Relaxed structures: HfNi2As2

Films of HfNi2As2 with (11-20) faces were cut to different thicknesses. Each has the bulk's composition, and bare surfaces. Indices refer to the conventional cell of the ordered crystal (P-3m1). The in-plane lattice was held at the bulk's, and all atoms relaxed.

HfNi2As2 (P-3m1), relaxed in r2SCAN+rVV10:
{"group": "P-3m1", "cell": {"a": 3.924, "c": 5.872}, "sites": [["As", "2d", "1/3", "2/3", 0.7285], ["Hf", "1a", 0, 0, 0], ["Ni", "2d", "1/3", "2/3", 0.3231]]}

The (11-20) surface of HfNi2As2 (P-3m1), 3.9 Å film, relaxed in r2SCAN:
10
Lattice="5.893 0 0 0 6.8175 0 0 0 14.9625" pbc="T T F"
As 1.469 1.244 6.222
As 4.424 5.573 6.222
Ni 3.715 0.895 6.932
Hf 0 3.409 6.9
Ni 2.178 5.923 6.932
Ni 2.178 2.514 8.031
Ni 3.715 4.304 8.031
Hf 0 0 8.063
As 4.424 2.165 8.741
As 1.469 4.653 8.741

The (11-20) surface of HfNi2As2 (P-3m1), 3.9 Å film, relaxed in PBEsol:
10
Lattice="5.8324 0 0 0 6.7944 0 0 0 14.9625" pbc="T T F"
As 1.449 1.216 6.226
As 4.383 5.579 6.226
Ni 3.692 0.911 6.926
Hf 0 3.397 6.867
Ni 2.14 5.883 6.926
Ni 2.14 2.486 8.037
Ni 3.692 4.308 8.037
Hf 0 0 8.095
As 4.383 2.182 8.737
As 1.449 4.613 8.737

The (11-20) surface of HfNi2As2 (P-3m1), 3.9 Å film, relaxed in r2SCAN+rVV10:
10
Lattice="5.8719 0 0 0 6.7971 0 0 0 14.9625" pbc="T T F"
As 1.463 1.238 6.218
As 4.409 5.559 6.218
Ni 3.704 0.896 6.931
Hf 0 3.399 6.895
Ni 2.168 5.901 6.931
Ni 2.168 2.502 8.031
Ni 3.704 4.295 8.031
Hf 0 0 8.067
As 4.409 2.16 8.745
As 1.463 4.637 8.745

The (11-20) surface of HfNi2As2 (P-3m1), 5.9 Å film, relaxed in r2SCAN:
15
Lattice="5.893 0 0 0 6.8175 0 0 0 16.925" pbc="T T F"
As 1.384 1.194 6.314
As 4.509 5.623 6.314
Ni 3.7 0.911 6.8
Hf 0 3.409 6.813
Ni 2.193 5.906 6.8
Hf 0 0 8.463
Ni 1.9 2.105 8.463
As 4.19 2.328 8.463
As 1.703 4.49 8.463
Ni 3.993 4.713 8.463
Ni 3.7 0.911 10.125
Hf 0 3.409 10.112
Ni 2.193 5.906 10.125
As 1.384 1.194 10.611
As 4.509 5.623 10.611

The (11-20) surface of HfNi2As2 (P-3m1), 5.9 Å film, relaxed in PBEsol:
15
Lattice="5.8324 0 0 0 6.7944 0 0 0 16.925" pbc="T T F"
As 1.355 1.178 6.312
As 4.478 5.616 6.312
Ni 3.673 0.911 6.827
Hf 0 3.397 6.808
Ni 2.16 5.884 6.827
Hf 0 0 8.463
Ni 1.876 2.053 8.463
As 4.137 2.364 8.463
As 1.695 4.431 8.463
Ni 3.957 4.742 8.463
Ni 3.673 0.911 10.098
Hf 0 3.397 10.117
Ni 2.16 5.884 10.098
As 1.355 1.178 10.613
As 4.478 5.616 10.613

The (11-20) surface of HfNi2As2 (P-3m1), 5.9 Å film, relaxed in r2SCAN+rVV10:
15
Lattice="5.8719 0 0 0 6.7971 0 0 0 16.925" pbc="T T F"
As 1.378 1.188 6.311
As 4.494 5.609 6.311
Ni 3.689 0.912 6.803
Hf 0 3.399 6.808
Ni 2.183 5.885 6.803
Hf 0 0 8.463
Ni 1.887 2.091 8.463
As 4.172 2.327 8.463
As 1.7 4.47 8.463
Ni 3.985 4.706 8.463
Ni 3.689 0.912 10.122
Hf 0 3.399 10.117
Ni 2.183 5.885 10.122
As 1.378 1.188 10.614
As 4.494 5.609 10.614

The (11-20) surface of HfNi2As2 (P-3m1), 7.9 Å film, relaxed in r2SCAN:
20
Lattice="5.893 0 0 0 6.8175 0 0 0 18.8876" pbc="T T F"
As 1.407 1.191 6.286
As 4.486 5.627 6.286
Ni 3.704 0.909 6.807
Hf 0 3.409 6.781
Ni 2.189 5.909 6.807
Hf 0 0 8.42
Ni 1.887 2.166 8.38
Ni 4.006 4.651 8.38
As 4.251 2.31 8.476
As 1.642 4.508 8.476
As 1.642 1.099 10.411
As 4.251 5.719 10.411
Ni 4.006 1.243 10.508
Hf 0 3.409 10.468
Ni 1.887 5.575 10.508
Hf 0 0 12.107
Ni 2.189 2.5 12.08
Ni 3.704 4.318 12.08
As 4.486 2.218 12.602
As 1.407 4.6 12.602

The (11-20) surface of HfNi2As2 (P-3m1), 7.9 Å film, relaxed in PBEsol:
20
Lattice="5.8324 0 0 0 6.7944 0 0 0 18.8876" pbc="T T F"
As 1.367 1.161 6.278
As 4.465 5.633 6.278
Ni 3.669 0.918 6.824
Hf 0 3.397 6.781
Ni 2.163 5.877 6.824
Hf 0 0 8.437
Ni 1.843 2.139 8.364
Ni 3.99 4.655 8.364
As 4.192 2.319 8.493
As 1.641 4.476 8.493
As 1.641 1.078 10.394
As 4.192 5.716 10.394
Ni 3.99 1.258 10.524
Hf 0 3.397 10.451
Ni 1.843 5.537 10.524
Hf 0 0 12.107
Ni 2.163 2.479 12.064
Ni 3.669 4.315 12.064
As 4.465 2.236 12.61
As 1.367 4.558 12.61

The (11-20) surface of HfNi2As2 (P-3m1), 7.9 Å film, relaxed in r2SCAN+rVV10:
20
Lattice="5.8719 0 0 0 6.7971 0 0 0 18.8876" pbc="T T F"
As 1.398 1.183 6.284
As 4.473 5.614 6.284
Ni 3.692 0.909 6.813
Hf 0 3.399 6.78
Ni 2.18 5.888 6.813
Hf 0 0 8.426
Ni 1.875 2.153 8.379
Ni 3.997 4.644 8.379
As 4.233 2.308 8.481
As 1.639 4.49 8.481
As 1.639 1.091 10.407
As 4.233 5.706 10.407
Ni 3.997 1.245 10.509
Hf 0 3.399 10.462
Ni 1.875 5.552 10.509
Hf 0 0 12.108
Ni 2.18 2.489 12.074
Ni 3.692 4.308 12.074
As 4.473 2.215 12.604
As 1.398 4.582 12.604
